Relaxed structures: Nb2WCrN4

Biaxial strain was applied to Nb2WCrN4 in the (001) plane. Positive strain is tensile. Indices refer to the conventional cell of the ordered crystal (Amm2). The atoms and the rest of the lattice relaxed, so that the only stress is the imposed one.

Nb2WCrN4 (Amm2), -2% biaxial strain in the (001) plane, spin-polarized, relaxed in PBEsol (VASP):
{"group": "Amm2", "cell": {"a": 2.812, "b": 5.481, "c": 10.003}, "sites": [["Cr", "2a", 0, 0, 0.7506], ["N", "4d", 0, 0.2495, 0.4124], ["N", "4e", 0.5, 0.2481, 0.1701], ["Nb", "2b", 0.5, 0, 0.5044], ["Nb", "2b", 0.5, 0, 0.9972], ["W", "2a", 0, 0, 0.2495]]}

Nb2WCrN4 (Amm2), -1% biaxial strain in the (001) plane, spin-polarized, relaxed in PBEsol (VASP):
{"group": "Amm2", "cell": {"a": 2.841, "b": 5.537, "c": 9.945}, "sites": [["Cr", "2a", 0, 0, 0.7503], ["N", "4d", 0, 0.2489, 0.4131], ["N", "4e", 0.5, 0.2463, 0.1699], ["Nb", "2b", 0.5, 0, 0.5045], ["Nb", "2b", 0.5, 0, 0.9966], ["W", "2a", 0, 0, 0.2493]]}

Nb2WCrN4 (Amm2), +1% biaxial strain in the (001) plane, spin-polarized, relaxed in PBEsol (VASP):
{"group": "Amm2", "cell": {"a": 2.898, "b": 5.649, "c": 9.835}, "sites": [["Cr", "2a", 0, 0, 0.7501], ["N", "4d", 0, 0.2477, 0.4141], ["N", "4e", 0.5, 0.2424, 0.1695], ["Nb", "2b", 0.5, 0, 0.505], ["Nb", "2b", 0.5, 0, 0.9956], ["W", "2a", 0, 0, 0.2489]]}

Nb2WCrN4 (Amm2), +2% biaxial strain in the (001) plane, spin-polarized, relaxed in PBEsol (VASP):
{"group": "Amm2", "cell": {"a": 2.927, "b": 5.705, "c": 9.78}, "sites": [["Cr", "2a", 0, 0, 0.7503], ["N", "4d", 0, 0.247, 0.4144], ["N", "4e", 0.5, 0.2402, 0.1691], ["Nb", "2b", 0.5, 0, 0.5054], ["Nb", "2b", 0.5, 0, 0.9951], ["W", "2a", 0, 0, 0.2488]]}

Nb2WCrN4 (Amm2), +2% biaxial strain in the (001) plane, other dimensions held, spin-polarized, relaxed in PBEsol (VASP):
{"group": "Amm2", "cell": {"a": 2.927, "b": 5.705, "c": 9.89}, "sites": [["Cr", "2a", 0, 0, 0.7503], ["N", "4d", 0, 0.2468, 0.4144], ["N", "4e", 0.5, 0.2401, 0.169], ["Nb", "2b", 0.5, 0, 0.5051], ["Nb", "2b", 0.5, 0, 0.9955], ["W", "2a", 0, 0, 0.2489]]}
